Relaxed structures: LuReNiAl

One point defect at a time was put into LuReNiAl: Al vacancy; Ni-on-Lu antisite; Lu-on-Re antisite. The perfect cell has 32 atoms. Its lattice was held, and the atoms relaxed.

A neutral Al vacancy in LuReNiAl (F-43m), 32-atom cell, relaxed in PBEsol (VASP):
{"group": "F-43m", "cell": {"a": 12.542}, "sites": [["Al", "4c", 0.25, 0.25, 0.25], ["Al", "24f", 0, 0, 0.2488], ["Lu", "4a", 0, 0, 0], ["Lu", "4b", 0, 0, 0.5], ["Lu", "24g", 0.0003, 0.25, 0.75], ["Ni", "16e", 0.1244, 0.1244, 0.6244], ["Ni", "16e", 0.1247, 0.1247, 0.1247], ["Re", "16e", 0.1254, 0.1254, 0.3746], ["Re", "16e", 0.1269, 0.1269, 0.8731]]}

A neutral Ni-on-Lu antisite in LuReNiAl (F-43m), 32-atom cell, relaxed in PBEsol (VASP):
{"group": "F-43m", "cell": {"a": 12.542}, "sites": [["Al", "4c", 0.25, 0.25, 0.25], ["Al", "4d", 0.25, 0.25, 0.75], ["Al", "24f", 0, 0, 0.2511], ["Lu", "4b", 0, 0, 0.5], ["Lu", "24g", 0.0039, 0.25, 0.75], ["Ni", "4a", 0, 0, 0], ["Ni", "16e", 0.1213, 0.1213, 0.1213], ["Ni", "16e", 0.1255, 0.1255, 0.6255], ["Re", "16e", 0.112, 0.112, 0.888], ["Re", "16e", 0.1255, 0.1255, 0.3745]]}

A neutral Lu-on-Re antisite in LuReNiAl (F-43m), 32-atom cell, relaxed in PBEsol (VASP):
{"group": "F-43m", "cell": {"a": 12.542}, "sites": [["Al", "16e", 0.1156, 0.1156, 0.6156], ["Al", "16e", 0.1259, 0.1259, 0.1259], ["Lu", "4d", 0.25, 0.25, 0.75], ["Lu", "16e", 0.1185, 0.1185, 0.8815], ["Lu", "16e", 0.1282, 0.1282, 0.3718], ["Ni", "4a", 0, 0, 0], ["Ni", "4b", 0, 0, 0.5], ["Ni", "24g", 0.0071, 0.25, 0.75], ["Re", "4c", 0.25, 0.25, 0.25], ["Re", "24f", 0, 0, 0.2528]]}
